Relaxed structures: Nb2O5

Biaxial strain was applied to Nb2O5 in the (010) plane. Positive strain is tensile. The atoms and the rest of the lattice relaxed, so that the only stress is the imposed one.

Nb2O5 (C2/m), -2% biaxial strain in the (010) plane, relaxed in HSE06 (VASP):
{"group": "C2/m", "cell": {"a": 12.577, "b": 3.863, "c": 3.887, "beta": 90.63}, "sites": [["Nb", "4i", 0.1481, 0, 0.0626], ["O", "2a", 0, 0, 0], ["O", "4i", 0.1506, 0, 0.5171], ["O", "4i", 0.1831, 0.5, 0.0074]]}

Nb2O5 (C2/m), -2% biaxial strain in the (010) plane, relaxed in PBEsol (VASP):
{"group": "C2/m", "cell": {"a": 12.614, "b": 3.876, "c": 3.87, "beta": 90.65}, "sites": [["Nb", "4i", 0.1485, 0, 0.0545], ["O", "2a", 0, 0, 0], ["O", "4i", 0.1524, 0, 0.5186], ["O", "4i", 0.1822, 0.5, 0.0059]]}

Nb2O5 (C2/m), -2% biaxial strain in the (010) plane, relaxed in r2SCAN (VASP):
{"group": "C2/m", "cell": {"a": 12.646, "b": 3.878, "c": 3.897, "beta": 90.71}, "sites": [["Nb", "4i", 0.1481, 0, 0.061], ["O", "2a", 0, 0, 0], ["O", "4i", 0.1516, 0, 0.5188], ["O", "4i", 0.1826, 0.5, 0.0066]]}

Nb2O5 (C2/m), -1% biaxial strain in the (010) plane, relaxed in HSE06 (VASP):
{"group": "C2/m", "cell": {"a": 12.706, "b": 3.836, "c": 3.927, "beta": 90.63}, "sites": [["Nb", "4i", 0.1472, 0, 0.0644], ["O", "2a", 0, 0, 0], ["O", "4i", 0.1492, 0, 0.5137], ["O", "4i", 0.1842, 0.5, 0.0061]]}

Nb2O5 (C2/m), -1% biaxial strain in the (010) plane, relaxed in PBEsol (VASP):
{"group": "C2/m", "cell": {"a": 12.743, "b": 3.846, "c": 3.91, "beta": 90.65}, "sites": [["Nb", "4i", 0.1475, 0, 0.0579], ["O", "2a", 0, 0, 0], ["O", "4i", 0.1505, 0, 0.5165], ["O", "4i", 0.1836, 0.5, 0.0051]]}

Nb2O5 (C2/m), -1% biaxial strain in the (010) plane, relaxed in r2SCAN (VASP):
{"group": "C2/m", "cell": {"a": 12.775, "b": 3.85, "c": 3.937, "beta": 90.71}, "sites": [["Nb", "4i", 0.1472, 0, 0.0633], ["O", "2a", 0, 0, 0], ["O", "4i", 0.15, 0, 0.5159], ["O", "4i", 0.1838, 0.5, 0.0055]]}

Nb2O5 (C2/m), +1% biaxial strain in the (010) plane, relaxed in HSE06 (VASP):
{"group": "C2/m", "cell": {"a": 12.962, "b": 3.785, "c": 4.006, "beta": 90.63}, "sites": [["Nb", "4i", 0.1454, 0, 0.0666], ["O", "2a", 0, 0, 0], ["O", "4i", 0.147, 0, 0.5053], ["O", "4i", 0.1856, 0.5, 0.0025]]}

Nb2O5 (C2/m), +1% biaxial strain in the (010) plane, relaxed in PBEsol (VASP):
{"group": "C2/m", "cell": {"a": 13.001, "b": 3.791, "c": 3.989, "beta": 90.65}, "sites": [["Nb", "4i", 0.1456, 0, 0.0623], ["O", "2a", 0, 0, 0], ["O", "4i", 0.1476, 0, 0.5099], ["O", "4i", 0.1857, 0.5, 0.0019]]}

Nb2O5 (C2/m), +1% biaxial strain in the (010) plane, relaxed in r2SCAN (VASP):
{"group": "C2/m", "cell": {"a": 13.033, "b": 3.796, "c": 4.016, "beta": 90.71}, "sites": [["Nb", "4i", 0.1454, 0, 0.0662], ["O", "2a", 0, 0, 0], ["O", "4i", 0.1476, 0, 0.5083], ["O", "4i", 0.1855, 0.5, 0.0021]]}

Nb2O5 (C2/m), +2% biaxial strain in the (010) plane, relaxed in HSE06 (VASP):
{"group": "C2/m", "cell": {"a": 13.091, "b": 3.76, "c": 4.046, "beta": 90.63}, "sites": [["Nb", "4i", 0.1445, 0, 0.067], ["O", "2a", 0, 0, 0], ["O", "4i", 0.146, 0, 0.5005], ["O", "4i", 0.1861, 0.5, 0.0002]]}

Nb2O5 (C2/m), +2% biaxial strain in the (010) plane, relaxed in PBEsol (VASP):
{"group": "C2/m", "cell": {"a": 13.129, "b": 3.765, "c": 4.028, "beta": 90.65}, "sites": [["Nb", "4i", 0.1447, 0, 0.0634], ["O", "2a", 0, 0, 0], ["O", "4i", 0.1464, 0, 0.5057], ["O", "4i", 0.1863, 0.5, 0.9997]]}

Nb2O5 (C2/m), +2% biaxial strain in the (010) plane, relaxed in r2SCAN (VASP):
{"group": "C2/m", "cell": {"a": 13.162, "b": 3.771, "c": 4.056, "beta": 90.71}, "sites": [["Nb", "4i", 0.1444, 0, 0.067], ["O", "2a", 0, 0, 0], ["O", "4i", 0.1465, 0, 0.5039], ["O", "4i", 0.186, 0.5, 0.9999]]}

Nb2O5 (C2/m), +2% biaxial strain in the (010) plane, other dimensions held, relaxed in HSE06 (VASP):
{"group": "C2/m", "cell": {"a": 13.091, "b": 3.81, "c": 4.046, "beta": 90.63}, "sites": [["Nb", "4i", 0.1451, 0, 0.0651], ["O", "2a", 0, 0, 0], ["O", "4i", 0.1467, 0, 0.4984], ["O", "4i", 0.1858, 0.5, 0.0019]]}

Nb2O5 (C2/m), +2% biaxial strain in the (010) plane, other dimensions held, relaxed in PBEsol (VASP):
{"group": "C2/m", "cell": {"a": 13.129, "b": 3.818, "c": 4.028, "beta": 90.65}, "sites": [["Nb", "4i", 0.1454, 0, 0.0611], ["O", "2a", 0, 0, 0], ["O", "4i", 0.1472, 0, 0.5034], ["O", "4i", 0.1858, 0.5, 0.0015]]}

Nb2O5 (C2/m), +2% biaxial strain in the (010) plane, other dimensions held, relaxed in r2SCAN (VASP):
{"group": "C2/m", "cell": {"a": 13.162, "b": 3.823, "c": 4.056, "beta": 90.71}, "sites": [["Nb", "4i", 0.1451, 0, 0.0649], ["O", "2a", 0, 0, 0], ["O", "4i", 0.1472, 0, 0.5018], ["O", "4i", 0.1856, 0.5, 0.0016]]}
